Relaxed structures from a DFT study of interstitial Ta in ZnInGaO4 (R3m)

They can include metastable forms and reference structures, such as a clean host or a free molecule. Learned potentials proposed many of the starting structures, and made any amorphous part.

A periodic cell (9 Ga, 9 In, 36 O, 1 Ta and 9 Zn atoms, charge +4, net moment 1 μB), relaxed in DD-RSH-CAM:
64
Lattice="-4.966 -8.6013 0 4.966 -8.6013 0 -1.6553 -4.7785 8.5883" pbc="T T T"
Zn 3.25 -11.4 0.027
Zn 4.91 -8.527 0.027
Zn 1.688 -8.581 0.2
Zn -1.737 -8.815 0.28
Zn 0.177 -5.5 0.281
O -0.005 -15.192 0.544
O -1.671 -12.377 0.536
O 1.599 -12.413 0.543
O -3.423 -9.585 0.628
O 0.009 -9.62 0.629
O 3.314 -9.521 0.593
O 1.747 -6.609 0.629
O 0.001 -3.655 0.628
O 1.776 -14.366 2.34
Ga -1.666 -12.38 2.401
O -1.671 -8.469 2.369
O -0.089 -5.728 2.37
O -0.039 -17.105 2.508
Ga 0.046 -15.221 2.475
Ga 1.651 -12.441 2.474
O 3.241 -11.426 2.507
Ga -0.001 -9.511 2.538
Ga 3.296 -9.51 2.548
Ga -3.366 -9.425 2.516
O 1.641 -8.554 2.473
Ga 1.649 -6.654 2.538
Ga -0.109 -3.782 2.516
O -1.637 -14.234 2.716
O -0.045 -11.477 2.715
O -3.316 -11.427 2.724
Ga -1.644 -6.658 2.799
O -0.065 -9.413 4.433
O -3.266 -9.316 4.426
O 1.531 -6.649 4.433
O -0.153 -3.924 4.426
O -1.655 -18.12 4.459
O 0.135 -15.207 4.458
O 1.683 -12.525 4.458
O -1.651 -6.654 4.612
O -1.724 -12.346 4.824
In -3.588 -11.27 4.941
In -1.655 -14.464 5.19
In 0.146 -11.347 5.191
In -0.015 -17.125 5.548
In 3.27 -11.436 5.548
In 1.645 -8.556 5.52
In 1.679 -14.31 5.637
In -1.657 -8.529 5.655
In -0.03 -5.711 5.655
O -1.667 -16.177 6.494
O -4.964 -10.475 6.473
O 1.623 -10.478 6.495
O -3.345 -7.594 6.642
O 0.018 -7.617 6.606
O -1.683 -4.715 6.642
O -3.254 -13.601 6.71
O -1.403 -10.393 6.71
O -0.334 -13.147 6.76
Ta -2.027 -12.171 7.023
Zn -0.017 -19.066 8.47
Zn -1.652 -16.224 8.463
Zn 1.67 -10.47 8.464
Zn -0.009 -7.603 8.536
O -3.032 -11.591 8.556

A periodic cell (9 Ga, 9 In, 36 O, 1 Ta and 9 Zn atoms, charge +3), relaxed in DD-RSH-CAM:
64
Lattice="-4.966 -8.6013 0 4.966 -8.6013 0 -1.6553 -4.7785 8.5883" pbc="T T T"
Zn 3.256 -11.396 0.033
Zn 4.909 -8.534 0.033
Zn 1.652 -8.561 0.133
Zn -1.717 -8.838 0.275
Zn 0.207 -5.504 0.275
O 0.006 -15.204 0.542
O 1.615 -12.416 0.541
O -1.667 -12.38 0.622
O -3.413 -9.589 0.629
O 0.022 -9.632 0.636
O 3.281 -9.502 0.563
O 1.763 -6.615 0.636
O 0.009 -3.66 0.628
O 1.779 -14.368 2.351
O -1.665 -8.472 2.364
O -0.083 -5.731 2.365
O -0.045 -17.12 2.477
Ga 0.049 -15.237 2.473
Ga -1.643 -12.393 2.534
Ga 1.666 -12.435 2.472
O 3.25 -11.413 2.476
Ga 0.012 -9.518 2.541
Ga 3.28 -9.501 2.525
Ga -3.368 -9.436 2.522
O 1.634 -8.55 2.487
Ga 1.661 -6.662 2.541
Ga -0.1 -3.775 2.522
O -1.623 -14.293 2.689
O 0.013 -11.46 2.688
O -3.34 -11.413 2.732
Ga -1.638 -6.661 2.799
O -1.681 -18.105 4.434
O -0.071 -9.425 4.44
O -3.289 -9.296 4.421
O 1.539 -6.637 4.441
O -0.181 -3.913 4.421
O 0.14 -15.225 4.456
O 1.702 -12.521 4.456
O -1.614 -12.409 4.594
O -1.639 -6.661 4.612
In -3.587 -11.269 4.98
In -1.637 -14.451 5.215
In 0.144 -11.368 5.215
In 1.641 -8.555 5.52
In -0.032 -17.119 5.551
In 1.677 -14.309 5.625
In 3.255 -11.423 5.551
In -1.661 -8.542 5.658
In -0.021 -5.7 5.658
O -1.678 -16.175 6.51
O 1.616 -10.471 6.512
O -5.081 -10.408 6.494
O -3.34 -7.586 6.645
O 0.016 -7.616 6.619
O -1.687 -4.724 6.645
O -0.387 -13.116 6.7
O -3.237 -13.652 6.752
O -1.349 -10.381 6.753
Ta -2.132 -12.109 7.003
Zn -3.282 -19.058 8.491
Zn -0.014 -19.068 8.463
Zn -1.657 -16.244 8.49
O -3.091 -11.557 8.536
Zn -4.95 -16.218 8.561

A periodic cell (9 Ga, 9 In, 36 O, 1 Ta and 9 Zn atoms, charge +1, net moment 2 μB), relaxed in DD-RSH-CAM:
64
Lattice="-4.966 -8.6013 0 4.966 -8.6013 0 -1.6553 -4.7785 8.5883" pbc="T T T"
Zn 3.278 -5.72 0.006
Zn -1.616 -3.174 0.152
Zn -4.671 -8.457 0.292
Zn 1.364 -8.418 0.298
O 1.595 -12.466 0.545
O -1.661 -6.71 0.525
O 0.038 -15.174 0.587
O -1.681 -12.428 0.571
O -3.221 -9.656 0.646
O -0.09 -9.605 0.618
O 3.299 -9.043 0.558
O 1.605 -6.569 0.615
O 0.09 -3.875 0.604
O 3.345 -11.348 2.284
O 0.047 -17.219 2.445
Ga 1.634 -12.286 2.422
Ga -1.574 -6.744 2.429
Ga -0.088 -15.29 2.468
O -1.7 -14.318 2.478
Ga -1.671 -12.44 2.527
O -0.061 -11.469 2.48
O -1.666 -8.625 2.521
O 1.599 -8.579 2.484
O -0.012 -5.701 2.518
O 1.677 -14.31 2.551
Ga -3.274 -9.609 2.588
Ga -0.049 -9.583 2.577
Ga 3.302 -9.467 2.551
Ga 1.623 -6.638 2.577
Ga 0.005 -3.818 2.562
O -3.309 -11.51 2.673
O 1.699 -12.138 4.308
O -0.186 -15.401 4.357
O -1.477 -6.81 4.365
O -1.666 -18.146 4.452
O -3.315 -15.316 4.487
O -1.574 -12.498 4.539
O 0.013 -9.58 4.487
O -3.319 -9.544 4.511
O -0.114 -3.863 4.518
In 1.674 -14.289 4.626
In -0.025 -17.217 5.514
In -3.309 -11.502 5.516
In 0.012 -11.46 5.524
In 3.297 -11.428 5.546
In -1.632 -8.629 5.503
In 1.646 -8.622 5.548
In 0.005 -5.79 5.532
In -1.684 -14.391 5.553
O -1.657 -16.279 6.592
O -3.337 -13.404 6.571
O 1.648 -10.576 6.609
O -4.969 -10.529 6.553
O -1.656 -10.537 6.558
O -0.013 -7.677 6.583
O -3.312 -7.722 6.67
O -0.064 -13.555 6.914
O -1.602 -4.965 6.923
Ta 1.646 -14.399 7.22
Zn -3.325 -13.426 8.546
Zn -4.948 -10.512 8.502
Zn -1.661 -10.502 8.521
Zn 0.019 -7.675 8.542
Zn -1.72 -16.254 8.564

A periodic cell (9 Ga, 9 In, 36 O, 1 Ta and 9 Zn atoms, charge +2, net moment 1 μB), relaxed in DD-RSH-CAM:
64
Lattice="-4.966 -8.6013 0 4.966 -8.6013 0 -1.6553 -4.7785 8.5883" pbc="T T T"
Zn -0.291 -11.671 0.213
Zn 1.681 -8.253 0.221
O 0.247 -9.703 0.278
Zn -1.383 -3.028 0.347
O 1.624 -12.297 0.408
O 3.185 -9.597 0.407
O -3.317 -9.556 0.533
O -1.658 -6.686 0.533
O -0.003 -15.291 0.555
O -1.837 -12.53 0.67
O 1.655 -6.481 0.67
O 0.17 -3.921 0.692
O -1.569 -8.65 2.344
O -0.029 -11.452 2.388
O 3.316 -11.47 2.421
O 1.628 -8.583 2.385
O -0.046 -17.239 2.479
Ga -0.001 -15.29 2.483
O 1.664 -14.276 2.476
Ga 1.636 -12.388 2.536
Ga -3.287 -9.557 2.479
Ga 3.271 -9.557 2.541
Ga -1.642 -6.709 2.479
Ga -1.709 -12.427 2.61
O -3.31 -11.437 2.62
Ga 0.026 -9.572 2.62
Ga 1.633 -6.639 2.61
O -0.026 -5.748 2.622
Ga 0.056 -3.853 2.649
O -1.651 -14.336 2.685
O -3.24 -9.495 4.449
O -1.674 -6.779 4.449
O -3.335 -15.371 4.522
O 0.05 -15.318 4.455
O -4.984 -12.411 4.534
O -1.598 -12.359 4.522
O 1.62 -12.332 4.452
O 0.03 -9.572 4.491
O 3.215 -9.569 4.455
In -0.021 -17.299 5.274
In -1.699 -14.306 5.332
In 1.728 -14.264 5.276
In -1.617 -8.621 5.527
In -3.306 -11.454 5.574
In 3.31 -11.466 5.603
In 0.006 -11.441 5.597
In 1.635 -8.618 5.598
In -0.008 -5.742 5.572
O -4.963 -10.455 6.546
O -1.701 -4.807 6.544
O 0.033 -13.525 6.649
O -3.277 -13.397 6.556
O -1.652 -10.486 6.6
O 1.657 -10.512 6.617
O -0.019 -7.657 6.6
O -1.51 -16.199 6.653
O -3.462 -7.559 6.763
Ta 0.05 -15.314 7.654
Zn -3.299 -13.387 8.53
Zn -4.966 -10.512 8.524
Zn -1.657 -4.779 8.521
Zn -1.678 -10.507 8.56
Zn 1.672 -10.524 8.564
Zn -0.017 -7.628 8.561

A periodic cell (9 Ga, 9 In, 36 O and 9 Zn atoms), relaxed in DD-RSH-CAM:
63
Lattice="-4.966 -8.6013 0 4.966 -8.6013 0 -1.6553 -4.7785 8.5883" pbc="T T T"
Zn -0.003 -17.198 0.015
Zn -1.654 -14.337 0.036
Zn -3.307 -11.462 0.013
Zn 0 -11.46 0.022
Zn 3.312 -11.465 0.014
Zn -1.652 -8.599 0.016
Zn 1.66 -8.597 0.012
Zn -3.303 -5.727 0.015
Zn -0.003 -5.728 0.008
O 0.012 -15.289 0.589
O -1.656 -12.409 0.591
O 1.658 -12.419 0.593
O -3.305 -9.555 0.595
O 0 -9.551 0.594
O 3.312 -9.556 0.59
O -1.652 -6.687 0.595
O 1.646 -6.687 0.594
O 0.004 -3.819 0.591
O 0.004 -17.199 2.527
O -1.649 -14.332 2.503
O 1.664 -14.329 2.538
Ga -1.65 -12.419 2.549
O -3.307 -11.466 2.545
O 0.009 -11.465 2.531
O 3.316 -11.466 2.532
Ga -3.307 -9.553 2.549
O -1.648 -8.597 2.543
O 1.663 -8.6 2.532
Ga 1.656 -6.686 2.549
O 0.003 -5.729 2.542
Ga 0.008 -15.287 2.551
Ga 1.661 -12.42 2.556
Ga 0.007 -9.552 2.552
Ga 3.316 -9.555 2.554
Ga -1.65 -6.686 2.555
Ga 0.004 -3.818 2.553
O -1.652 -18.156 4.5
O -3.302 -15.286 4.493
O 0 -15.285 4.494
O -4.967 -12.419 4.501
O -1.648 -12.426 4.497
O 1.662 -12.416 4.507
O -3.309 -9.551 4.498
O 0.009 -9.556 4.503
O -1.652 -6.684 4.502
In 0.001 -17.197 5.564
In -1.656 -14.332 5.566
In 1.658 -14.329 5.56
In -3.31 -11.465 5.552
In 0.005 -11.464 5.562
In 3.314 -11.463 5.572
In -1.651 -8.595 5.556
In 1.659 -8.595 5.567
In 0.002 -5.727 5.561
O -1.652 -16.24 6.614
O -3.31 -13.372 6.611
O 0.002 -13.374 6.615
O -4.962 -10.504 6.613
O -1.656 -10.506 6.607
O 1.657 -10.503 6.625
O -3.31 -7.638 6.61
O 0 -7.638 6.609
O -1.654 -4.773 6.62

A periodic cell (9 Ga, 9 In, 36 O, 1 Ta and 9 Zn atoms, charge +4, atomic moments summing to 0.8 μB), relaxed in r2SCAN:
64
Lattice="-4.966 -8.6013 0 4.966 -8.6013 0 -1.6553 -4.7785 8.5883" pbc="T T T"
Zn -0.063 -17.109 0.031
Zn 3.23 -11.402 0.031
O -1.402 -6.798 0.011
Zn 1.704 -8.591 0.174
Zn -1.757 -8.838 0.258
Zn 0.187 -5.47 0.258
O -0.008 -15.181 0.53
O -1.666 -12.38 0.508
O 1.588 -12.414 0.529
O -3.448 -9.592 0.612
O 0.012 -9.622 0.593
O 3.321 -9.524 0.576
O 1.75 -6.611 0.593
O -0.008 -3.63 0.611
O 1.775 -14.365 2.311
O -1.675 -8.476 2.348
O -0.085 -5.721 2.348
Ga -1.667 -12.378 2.385
O -0.045 -17.104 2.503
Ga 0.046 -15.216 2.472
Ga 1.647 -12.443 2.472
O 3.237 -11.419 2.503
Ga -0.007 -9.507 2.524
Ga 3.297 -9.509 2.545
Ga -3.369 -9.432 2.517
O 1.643 -8.555 2.461
Ga 1.642 -6.649 2.523
Ga -0.105 -3.777 2.516
O -1.64 -14.237 2.719
O -0.044 -11.472 2.719
O -3.31 -11.431 2.725
Ga -1.644 -6.657 2.783
O 0.147 -15.214 4.449
O 1.696 -12.532 4.449
O -0.077 -9.393 4.424
O -3.261 -9.317 4.432
O 1.507 -6.647 4.424
O -0.15 -3.929 4.432
O -1.652 -18.121 4.469
O -1.671 -6.643 4.612
O -1.713 -12.352 4.82
In -3.56 -11.287 4.989
In -1.659 -14.465 5.179
In 0.144 -11.343 5.18
In 1.635 -8.551 5.524
In -0.01 -17.13 5.562
In 3.277 -11.437 5.562
In 1.646 -14.291 5.686
In -1.663 -8.523 5.668
In -0.039 -5.709 5.668
O -1.67 -16.167 6.507
O -4.94 -10.489 6.515
O 1.613 -10.481 6.508
O 0.02 -7.618 6.625
O -3.251 -13.613 6.735
O -1.387 -10.389 6.735
O -3.355 -7.599 6.67
O -1.683 -4.705 6.67
O -0.281 -13.178 6.758
Ta -2.003 -12.185 7.076
Zn -1.651 -16.229 8.448
Zn 1.676 -10.469 8.449
Zn -4.959 -10.478 8.488
Zn -0.006 -7.606 8.536
